Relaxed structures: Si3N4

In Si3N4, every N atom was replaced by P or As. Each began in the structure of Si3N4, and the atoms and the lattice relaxed within its symmetry.

Si3P4 (I-43d), relaxed in PBEsol (ABINIT):
{"group": "I-43d", "cell": {"a": 7.954}, "sites": [["P", "16c", 0.0105, 0.4895, 0.5105], ["Si", "12b", 0, 0.25, 0.875]]}

Si3As4 (I-43d), relaxed in PBEsol (ABINIT):
{"group": "I-43d", "cell": {"a": 8.306}, "sites": [["As", "16c", 0.0165, 0.4835, 0.5165], ["Si", "12b", 0, 0.25, 0.875]]}
